Relaxed structures: Be2Cd2Zn3S7

In Be2Cd2Zn3S7, one Cd atom in 6 (site 2 of 2) was replaced by Cu or In. All runs used one cell of 42 atoms, in which the atoms and the lattice relaxed.

Be2Cd2Zn3S7 (Cm), relaxed in r2SCAN+rVV10:
{"group": "Cm", "cell": {"a": 12.527, "b": 3.739, "c": 11.511, "beta": 96.37}, "sites": [["Be", "2a", 0.1417, 0, 0.5723], ["Be", "2a", 0.4395, 0, 0.7148], ["Cd", "2a", 0.215, 0.5, 0.8403], ["Cd", "2a", 0.3552, 0.5, 0.4509], ["S", "2a", 0.0221, 0.5, 0.8848], ["S", "2a", 0.1045, 0, 0.1777], ["S", "2a", 0.1582, 0.5, 0.4778], ["S", "2a", 0.2683, 0, 0.7126], ["S", "2a", 0.3199, 0.5, 0.0379], ["S", "2a", 0.3908, 0, 0.3167], ["S", "2a", 0.4864, 0.5, 0.6338], ["Zn", "2a", 0.0692, 0.5, 0.2879], ["Zn", "2a", 0.2823, 0, 0.1434], ["Zn", "2a", 0.4967, 0.5, 0.9992]]}

Cu substituting for Cd (site 2 of 2) in Be2Cd2Zn3S7 (Cm), 1 in 6, spin-polarized, relaxed in r2SCAN:
42
Lattice="-6.2639 -5.5798 0.0402 6.2639 -5.5798 -0.0402 -1.2114 0 11.4509" pbc="T T T"
S 3.888 -5.58 0.228
S -2.256 -7.433 0.439
S -2.256 -3.726 0.439
Zn 3.386 -7.4 1.558
Zn -2.912 -5.58 1.643
Zn 3.386 -3.76 1.558
S 1.12 -7.441 2.023
S 1.12 -3.718 2.023
S -5.178 -5.58 2.069
Zn 0.529 -9.292 3.31
Zn 0.516 -5.58 3.279
Zn 0.529 -1.867 3.31
S -1.748 -9.317 3.601
S -1.758 -5.58 3.624
S -1.748 -1.843 3.601
Cd -2.367 -7.455 5.149
Cd 3.883 -5.58 5.127
Cd -2.367 -3.704 5.149
S 1.405 -9.282 5.507
S 1.375 -5.58 5.466
S 1.405 -1.878 5.507
Be 1.044 -7.41 6.587
Be -5.176 -5.58 6.623
Be 1.044 -3.75 6.587
S 5.313 -5.58 7.215
S -0.994 -7.458 7.264
S -0.994 -3.702 7.264
Be -1.65 -9.334 8.218
S 2.437 -7.282 8.225
S -3.769 -5.58 8.236
Be -1.601 -5.58 8.229
S 2.437 -3.878 8.225
Be -1.65 -1.825 8.218
Cu 1.724 -5.58 9.552
Cd -4.591 -7.495 9.665
Cd -4.591 -3.665 9.665
S -0.793 -9.3 10.134
S -0.598 -5.58 10.077
S -0.793 -1.859 10.134
Zn -1.201 -7.39 11.411
Zn 4.959 -5.58 11.407
Zn -1.201 -3.77 11.411

Cu substituting for Cd (site 2 of 2) in Be2Cd2Zn3S7 (Cm), 1 in 6, spin-polarized, relaxed in PBEsol (doubtful):
42
Lattice="-6.2121 -5.5359 0.0453 6.2121 -5.5359 -0.0453 -1.2112 0 11.3685" pbc="T T T"
S 3.845 -5.536 0.203
S -2.238 -7.374 0.433
S -2.238 -3.698 0.433
Zn 3.358 -7.335 1.537
Zn 3.358 -3.737 1.537
Zn -2.892 -5.536 1.633
S 1.107 -7.383 2.008
S 1.107 -3.689 2.008
S -5.144 -5.536 2.053
Zn 0.526 -9.22 3.291
Zn 0.517 -5.536 3.265
Zn 0.526 -1.852 3.291
S -1.74 -9.244 3.579
S -1.747 -5.536 3.606
S -1.74 -1.828 3.579
Cd -2.353 -7.398 5.124
Cd 3.848 -5.536 5.095
Cd -2.353 -3.674 5.124
S 1.366 -5.536 5.437
S 1.388 -9.213 5.468
S 1.388 -1.859 5.468
Be 1.043 -7.357 6.551
Be -5.141 -5.536 6.578
Be 1.043 -3.715 6.551
S -0.988 -7.397 7.214
S 5.258 -5.536 7.163
S -0.988 -3.675 7.214
Be -1.663 -9.252 8.15
S 2.408 -7.233 8.173
S -3.741 -5.536 8.18
Be -1.591 -5.536 8.162
S 2.408 -3.839 8.173
Be -1.663 -1.819 8.15
Cu 1.682 -5.536 9.492
Cd -4.559 -7.439 9.588
Cd -4.559 -3.633 9.588
S -0.582 -5.536 9.999
S -0.791 -9.226 10.054
S -0.791 -1.846 10.054
Zn -1.196 -7.328 11.32
Zn 4.906 -5.536 11.306
Zn -1.196 -3.744 11.32

Cu substituting for Cd (site 2 of 2) in Be2Cd2Zn3S7 (Cm), 1 in 6, spin-polarized, relaxed in r2SCAN+rVV10:
42
Lattice="-6.2406 -5.5545 0.0411 6.2406 -5.5545 -0.0411 -1.2087 0 11.4165" pbc="T T T"
Zn 6.148 -5.555 -0.042
S 3.871 -5.555 0.222
S -2.248 -7.399 0.436
S -2.248 -3.71 0.436
Zn 3.373 -7.365 1.551
Zn -2.904 -5.555 1.638
Zn 3.373 -3.744 1.551
S 1.116 -7.408 2.017
S 1.116 -3.701 2.017
S -5.161 -5.555 2.064
Zn 0.527 -9.25 3.301
Zn 0.513 -5.555 3.268
Zn 0.527 -1.859 3.301
S -1.745 -9.276 3.59
S -1.755 -5.555 3.613
S -1.745 -1.833 3.59
Cd -2.359 -7.423 5.139
Cd 3.866 -5.555 5.119
Cd -2.359 -3.686 5.139
S 1.365 -5.555 5.447
S 1.397 -9.24 5.488
S 1.397 -1.869 5.488
Be 1.041 -7.378 6.564
Be -5.156 -5.555 6.601
Be 1.041 -3.731 6.564
S -0.989 -7.424 7.245
S 5.296 -5.555 7.196
S -0.989 -3.685 7.245
Be -1.645 -9.291 8.193
S 2.43 -7.249 8.196
S -3.753 -5.555 8.209
Be -1.596 -5.555 8.204
S 2.43 -3.86 8.196
Be -1.645 -1.818 8.193
Cu 1.713 -5.555 9.523
Cd -4.576 -7.463 9.635
Cd -4.576 -3.646 9.635
S -0.594 -5.555 10.047
S -0.792 -9.258 10.107
S -0.792 -1.851 10.107
Zn -1.196 -7.355 11.379
Zn -1.196 -3.754 11.379

In substituting for Cd (site 2 of 2) in Be2Cd2Zn3S7 (Cm), 1 in 6, spin-polarized, relaxed in r2SCAN:
42
Lattice="-6.3284 -5.633 0.0527 6.3284 -5.633 -0.0527 -1.2462 0 11.4933" pbc="T T T"
Zn -0.096 -7.54 0.014
Zn -0.096 -3.726 0.014
S 4.041 -5.633 0.43
S -2.364 -7.532 0.478
S -2.364 -3.734 0.478
Zn 3.369 -7.499 1.643
Zn 3.369 -3.767 1.643
Zn -2.939 -5.633 1.681
S 1.088 -7.504 2.035
S 1.088 -3.762 2.035
S -5.222 -5.633 2.086
Zn 0.509 -9.389 3.296
Zn 0.496 -5.633 3.308
Zn 0.509 -1.877 3.296
S -1.77 -9.384 3.66
S -1.778 -5.633 3.665
S -1.77 -1.882 3.66
Cd 3.946 -5.633 5.139
Cd -2.39 -7.514 5.21
Cd -2.39 -3.752 5.21
S 1.42 -9.388 5.46
S 1.433 -5.633 5.466
S 1.42 -1.878 5.46
Be 1.108 -7.51 6.544
Be 1.108 -3.756 6.544
Be -5.245 -5.633 6.6
S 5.392 -5.633 7.22
S -0.919 -7.493 7.287
S -0.919 -3.773 7.287
S 2.581 -7.552 8.113
S 2.581 -3.714 8.113
Be -1.603 -9.375 8.208
S -3.839 -5.633 8.196
Be -1.684 -5.633 8.228
Be -1.603 -1.891 8.208
In 1.591 -5.633 9.606
Cd -4.634 -7.517 9.682
Cd -4.634 -3.749 9.682
S -0.8 -9.382 10.164
S -1.048 -5.633 10.226
S -0.8 -1.884 10.164
Zn 5.066 -5.633 11.42

In substituting for Cd (site 2 of 2) in Be2Cd2Zn3S7 (Cm), 1 in 6, spin-polarized, relaxed in PBEsol:
42
Lattice="-6.2802 -5.5958 0.0498 6.2802 -5.5958 -0.0498 -1.2321 0 11.4084" pbc="T T T"
Zn -0.086 -7.493 0.011
Zn -0.086 -3.698 0.011
S 4.008 -5.596 0.428
S -2.342 -7.481 0.469
S -2.342 -3.711 0.469
Zn 3.345 -7.451 1.632
Zn 3.345 -3.741 1.632
Zn -2.914 -5.596 1.667
S 1.078 -7.455 2.024
S 1.078 -3.737 2.024
S -5.182 -5.596 2.068
Zn 0.509 -9.329 3.276
Zn 0.494 -5.596 3.289
Zn 0.509 -1.863 3.276
S -1.757 -9.321 3.639
S -1.767 -5.596 3.646
S -1.757 -1.871 3.639
Cd 3.916 -5.596 5.105
Cd -2.373 -7.465 5.177
Cd -2.373 -3.726 5.177
S 1.41 -9.327 5.429
S 1.425 -5.596 5.432
S 1.41 -1.864 5.429
Be 1.099 -7.459 6.495
Be 1.099 -3.732 6.495
Be -5.204 -5.596 6.55
S -0.913 -7.441 7.235
S 5.348 -5.596 7.171
S -0.913 -3.75 7.235
Be -1.591 -9.314 8.138
S 2.559 -7.505 8.051
S -3.808 -5.596 8.14
S 2.559 -3.686 8.051
Be -1.591 -1.877 8.138
Be -1.668 -5.596 8.155
In 1.582 -5.596 9.532
Cd -4.596 -7.467 9.609
Cd -4.596 -3.724 9.609
S -0.787 -9.321 10.082
S -1.013 -5.596 10.142
S -0.787 -1.871 10.082
Zn 5.035 -5.596 11.334

In substituting for Cd (site 2 of 2) in Be2Cd2Zn3S7 (Cm), 1 in 6, spin-polarized, relaxed in r2SCAN+rVV10:
42
Lattice="-6.3055 -5.6072 0.0543 6.3055 -5.6072 -0.0543 -1.2449 0 11.4537" pbc="T T T"
Zn -0.097 -7.509 0.019
Zn -0.097 -3.705 0.019
S 4.022 -5.607 0.416
S -2.358 -7.499 0.478
S -2.358 -3.715 0.478
Zn 3.352 -7.461 1.635
Zn 3.352 -3.754 1.635
Zn -2.931 -5.607 1.676
S 1.081 -7.468 2.029
S 1.081 -3.746 2.029
S -5.206 -5.607 2.08
Zn 0.505 -9.346 3.282
Zn 0.488 -5.607 3.297
Zn 0.505 -1.869 3.282
S -1.767 -9.342 3.647
S -1.767 -1.873 3.647
S -1.778 -5.607 3.656
Cd 3.93 -5.607 5.127
Cd -2.382 -7.481 5.201
Cd -2.382 -3.733 5.201
S 1.411 -9.344 5.438
S 1.425 -5.607 5.444
S 1.411 -1.87 5.438
Be 1.105 -7.475 6.518
Be 1.105 -3.74 6.518
Be -5.226 -5.607 6.573
S 5.377 -5.607 7.197
S -0.911 -7.458 7.266
S -0.911 -3.757 7.266
S 2.575 -7.515 8.082
S 2.575 -3.7 8.082
Be -1.595 -9.333 8.18
S -3.823 -5.607 8.162
Be -1.676 -5.607 8.2
Be -1.595 -1.882 8.18
Cd -4.618 -7.482 9.647
In 1.573 -5.607 9.565
Cd -4.618 -3.733 9.647
S -0.796 -9.338 10.132
S -0.796 -1.876 10.132
S -1.055 -5.607 10.196
Zn 5.045 -5.607 11.378
